Tetragonal ScVZn2 from first principles

ScVZn2 was derived from ScVCu2 (P4/mmm; itself made from TiCu by substitution) by replacing Cu by Zn.

How was it computed?
We optimised the atoms and lattice with plane-wave PBEsol in VASP, keeping the symmetry. For comparison we relaxed it with the machine-learned potential SevenNet-l3i5.

Computing times, on virtual CPUs of a shared server
Method | k-points | One run
PBEsol (VASP) | 13×13×7 | 2.5 min on 2 CPUs
SevenNet-l3i5 | n/a | under 1 s on 1 CPU
One run is the wall time to compute the 4-atom cell from scratch, at fixed geometry with those k-points, plus any analysis of its bands, orbitals and charges, which differs between methods.

A machine-learned potential finds that this structure, once disturbed, distorts and gains at least 20 meV per atom. The density of states is a broadened average over interpolated bands, and can be 20% or more from the value at the Fermi level itself. The Fermi velocity is from interpolated bands, which at times puts it 10 to 20% too low. Bulk ScVZn2 was computed with parallel spins. At its relaxed geometry under PBEsol, the lower of two antiparallel starts ends within 15 meV per magnetic atom, so the true order is left open.

Where are the atoms?
Tetragonal, P4/mmm (No. 123), with a = 3.225 Å, c = 6.039 Å
Sc 1c (1/2, 1/2, 0)
V 1d (1/2, 1/2, 1/2)
Zn 2g (0, 0, 0.280)

What does the calculation predict?
Property | PBEsol | SevenNet-l3i5
Formation energy (eV/atom) | −0.069 | −0.167
Spin moment per atom (μB) | 0.39 | n/a
Volume per atom (Å³) | 15.70 | 16.14
Bulk modulus (GPa) | n/a | 108
Density of states at E_F (states/eV per atom) | 0.86 | n/a
Mean Fermi velocity (10⁵ m/s) | 2.0 | n/a

It has no band gap in PBEsol, and the states at the Fermi level are mainly V d and Sc d.

What is known of its stability?
At 0 K, SevenNet-l3i5 finds no imaginary vibration in a supercell of 16 atoms.